Crystal record: HgGe2SnTe4 (Cmmm)

HgGe2SnTe4 was built from MgPb2SnS4 (Cmmm; itself made from PbS by substitution) by replacing Mg by Hg, then replacing Pb by Ge, then replacing S by Te.

Structure relaxed by r2SCAN in the program VASP. Also run on that structure: the hybrid HSE06 (VASP). Relaxed separately: PBEsol (GPAW) and the machine-learned potential PET-OMat-S.

Computing times, on virtual CPUs of a shared AMD EPYC server
Method | k-points | One run
r2SCAN (VASP) | 6×6×10 | not given
r2SCAN (GPAW) | 6×6×10 | 5.6 min on 8 CPUs
PBEsol (GPAW) | 6×6×10 | 2.4 min on 6 CPUs
rMS-RPBEl (VASP) | 6×6×10 | not given
HSE06 (VASP) | 6×6×8 | not given
PET-OMat-S | n/a | under 1 s on 1 CPU
One run is the wall time to compute the 8-atom cell from scratch, at fixed geometry with those k-points, plus any analysis of its bands, orbitals and charges, which differs between methods. HSE06 (VASP) takes its exact exchange from every second k-point along each axis.

A machine-learned potential finds that this structure, once disturbed, distorts and gains at least 24 meV per atom. HSE06 tends to make a metal's bands too wide and its moments too large, so a GGA is often nearer to measurement. The density of states is a broadened average over interpolated bands, and can be 20% or more from the value at the Fermi level itself.

The crystal is orthorhombic (Cmmm). Its primitive cell in fractional coordinates:
a, b, c = 7.466, 7.466, 4.328 Å; α, β, γ = 90°, 90°, 109.42°
Hg 0 0 0.5
Te 0.751 0.751 0
Te 0.2491 0.7509 0.5
Te 0.7509 0.2491 0.5
Te 0.249 0.249 0
Sn 0.5 0.5 0.5
Ge 0 0.5 0
Ge 0.5 0 0

At 0 K, PET-OMat-S finds it unstable, with imaginary vibration at the zone centre (down to 97i cm⁻¹).

Property | r2SCAN | HSE06 | PBEsol | PET-OMat-S
Formation energy (eV/atom) | −0.056 | n/a | −0.116 | −0.102
Volume per atom (Å³) | 28.44 | n/a | 27.27 | 29.14
Bulk modulus (GPa) | n/a | n/a | n/a | 44
Density of states at E_F (states/eV per atom) | 0.33 | 0.21 | 0.34 | n/a

It has no band gap in r2SCAN. It has none in HSE06 either.